Relaxed structures: NbZrO4

Biaxial strain was applied to NbZrO4 in the (110) plane. Positive strain is tensile. The atoms and the rest of the lattice relaxed, so that the only stress is the imposed one.

NbZrO4 (P-4m2), -0.5% biaxial strain in the (110) plane, relaxed in PBE (Quantum ESPRESSO):
{"group": "C222", "cell": {"a": 5.057, "b": 5.097, "c": 5.151}, "sites": [["Nb", "2a", 0, 0, 0], ["O", "4k", 0.25, 0.25, 0.1903], ["O", "4k", 0.25, 0.25, 0.7017], ["Zr", "2c", 0, 0.5, 0.5]]}

NbZrO4 (P-4m2), -1% biaxial strain in the (110) plane, relaxed in PBE (Quantum ESPRESSO):
{"group": "C222", "cell": {"a": 5.032, "b": 5.111, "c": 5.125}, "sites": [["Nb", "2a", 0, 0, 0], ["O", "4k", 0.25, 0.25, 0.1923], ["O", "4k", 0.25, 0.25, 0.7037], ["Zr", "2c", 0, 0.5, 0.5]]}

NbZrO4 (P-4m2), -1.5% biaxial strain in the (110) plane, relaxed in PBE (Quantum ESPRESSO):
{"group": "C222", "cell": {"a": 5.006, "b": 5.125, "c": 5.099}, "sites": [["Nb", "2a", 0, 0, 0], ["O", "4k", 0.25, 0.25, 0.1941], ["O", "4k", 0.25, 0.25, 0.7055], ["Zr", "2c", 0, 0.5, 0.5]]}

NbZrO4 (P-4m2), -1.5% biaxial strain in the (110) plane, other dimensions held, relaxed in PBE (Quantum ESPRESSO):
{"group": "C222", "cell": {"a": 5.006, "b": 5.083, "c": 5.099}, "sites": [["Nb", "2a", 0, 0, 0], ["O", "4k", 0.25, 0.25, 0.1954], ["O", "4k", 0.25, 0.25, 0.7068], ["Zr", "2c", 0, 0.5, 0.5]]}
